Crystal record: CdHgZn4Te6 (P3m1)

The starting structure is that of ZnTe (P6_3mc), with 1/6 of the Zn replaced by Hg and 1/6 of the Zn replaced by Cd in one ordered arrangement.

Structure relaxed by r2SCAN in the program VASP. Also run on that structure: G0W0@r2SCAN (VASP). Relaxed separately: PBEsol (VASP).

Computing times, on virtual CPUs of a shared Intel Xeon server
Method | k-points | One run
r2SCAN (VASP) | 7×7×1 | not given
r2SCAN (GPAW) | 7×7×1 | 5.9 min on 8 CPUs
PBEsol (VASP) | 7×7×1 | not given
LAK (VASP) | 7×7×1 | not given
B1WC (VASP) | 4×4×1 | not given
HSE06 (VASP) | 4×4×1 | not given
G0W0@r2SCAN (VASP) | 4×4×1 | not given
evGW0@r2SCAN (VASP) | 3×3×1 | not given
One run is the wall time to compute the 12-atom cell from scratch, at fixed geometry with those k-points, plus any analysis of its bands, orbitals and charges, which differs between methods. Semilocal runs correct the energies, forces and stresses of HSE06 (VASP) for a coarse k-mesh, and a single run's time leaves them out.

The G0W0@r2SCAN gap is rough, as its basis and k-mesh aren't fully converged. Spin-orbit coupling is left out of the properties listed below, though the crystal holds Hg and Te.

Trigonal, P3m1 (No. 156), with a = 4.411 Å, c = 21.943 Å
Zn 1b (1/3, 2/3, 0.0097), 1c (2/3, 1/3, 0.1700), 1b (1/3, 2/3, 0.3302), 1c (2/3, 1/3, 0.4898)
Cd 1c (2/3, 1/3, 0.8421)
Te 1b (1/3, 2/3, 0.1309), 1c (2/3, 1/3, 0.2911), 1b (1/3, 2/3, 0.4513), 1c (2/3, 1/3, 0.6104), 1b (1/3, 2/3, 0.7907), 1c (2/3, 1/3, 0.9709)
Hg 1b (1/3, 2/3, 0.6628)

At 0 K, the machine-learned potential MACE-MPA-0+D3(BJ) finds no imaginary vibration in a supercell of 48 atoms.

Band gap (eV): r2SCAN gives 0.81, G0W0@r2SCAN gives 1.33, PBEsol gives 0.37
Formation energy (eV/atom): r2SCAN gives −0.477, PBEsol gives −0.328
Volume per atom (Å³): r2SCAN gives 30.82, PBEsol gives 30.08
Harmonic-mean electron mass (m_e): r2SCAN gives 0.085, PBEsol gives 0.050
Harmonic-mean hole mass (m_e): r2SCAN gives 0.26, PBEsol gives 0.16

In r2SCAN the gap is direct; the valence edge is mainly Te p; the conduction edge is mainly Te s and Zn s. The self-consistent evGW0@r2SCAN in the program VASP gives a band gap of 1.42 eV.